Relaxed structures: VB4

In VB4, a fraction x of the V atoms was replaced by Nb. Every composition used one cell of 10 atoms with 2 of these sites, and the atoms and the lattice relaxed.

VB4 (C2/m), relaxed in r2SCAN (our DFT code):
{"group": "C2/m", "cell": {"a": 5.654, "b": 5.559, "c": 2.902, "beta": 120.88}, "sites": [["B", "8j", 0.1957, 0.3403, 0.1954], ["V", "2a", 0, 0, 0]]}

VB4 (started in C2/m), relaxed in PBEsol (our DFT code) (doubtful: it relaxed to a cell whose proportions differ from the given one's by over 8%):
{"group": "Immm", "cell": {"a": 2.873, "b": 4.827, "c": 5.564}, "sites": [["B", "8l", 0, 0.195, 0.3409], ["V", "2a", 0, 0, 0]]}

VB4 (started in C2/m), relaxed in GAM (VASP):
{"group": "Immm", "cell": {"a": 2.825, "b": 4.741, "c": 5.588}, "sites": [["B", "8l", 0, 0.1952, 0.3413], ["V", "2a", 0, 0, 0]]}

VB4 (C2/m), relaxed in HSE06 (our DFT code):
{"group": "C2/m", "cell": {"a": 5.616, "b": 5.544, "c": 2.887, "beta": 120.94}, "sites": [["B", "8j", 0.1965, 0.3404, 0.1967], ["V", "2a", 0, 0, 0]]}

VB4 (started in C2/m), relaxed in LDA (SIESTA):
{"group": "Immm", "cell": {"a": 2.862, "b": 4.811, "c": 5.55}, "sites": [["B", "8l", 0, 0.1947, 0.3409], ["V", "2a", 0, 0, 0]]}

NbVB8 (C2/m), relaxed in GAM (VASP):
{"group": "C2/m", "cell": {"a": 5.688, "b": 5.745, "c": 5.686, "beta": 119.13}, "sites": [["B", "8j", 0.089, 0.3448, 0.8974], ["B", "8j", 0.0996, 0.1597, 0.4104], ["Nb", "2a", 0, 0, 0], ["V", "2d", 0, 0.5, 0.5]]}

NbVB8 (C2/m), relaxed in HSE06 (our DFT code):
{"group": "C2/m", "cell": {"a": 5.785, "b": 5.718, "c": 5.779, "beta": 118.75}, "sites": [["B", "8j", 0.0871, 0.3463, 0.8961], ["B", "8j", 0.0992, 0.161, 0.4091], ["Nb", "2a", 0, 0, 0], ["V", "2d", 0, 0.5, 0.5]]}

NbVB8 (C2/m), relaxed in LDA (SIESTA):
{"group": "C2/m", "cell": {"a": 5.754, "b": 5.719, "c": 5.749, "beta": 118.89}, "sites": [["B", "8j", 0.0887, 0.3459, 0.8975], ["B", "8j", 0.0986, 0.1607, 0.4088], ["Nb", "2a", 0, 0, 0], ["V", "2d", 0, 0.5, 0.5]]}

NbB4 (C2/m), relaxed in LDA (SIESTA):
{"group": "C2/m", "cell": {"a": 5.884, "b": 5.86, "c": 2.98, "beta": 120.41}, "sites": [["B", "8j", 0.1866, 0.3448, 0.1866], ["Nb", "2a", 0, 0, 0]]}
